Relaxed structures: Au2In3Bi2

In Au2In3Bi2, every Bi atom was replaced by Sn or Sb. Each began in the structure of Au2In3Bi2, and the atoms and the lattice relaxed within its symmetry.

Au2In3Sb2 (Fmm2), held on the lattice of Au2In3Bi2, relaxed in PBEsol (VASP):
{"group": "Fmm2", "cell": {"a": 4.616, "b": 4.924, "c": 29.5}, "sites": [["Au", "4a", 0, 0, 0.0003], ["Au", "4a", 0, 0, 0.7142], ["In", "4a", 0, 0, 0.153], ["In", "4a", 0, 0, 0.2747], ["In", "4a", 0, 0, 0.4384], ["Sb", "4a", 0, 0, 0.563], ["Sb", "4a", 0, 0, 0.8563]]}
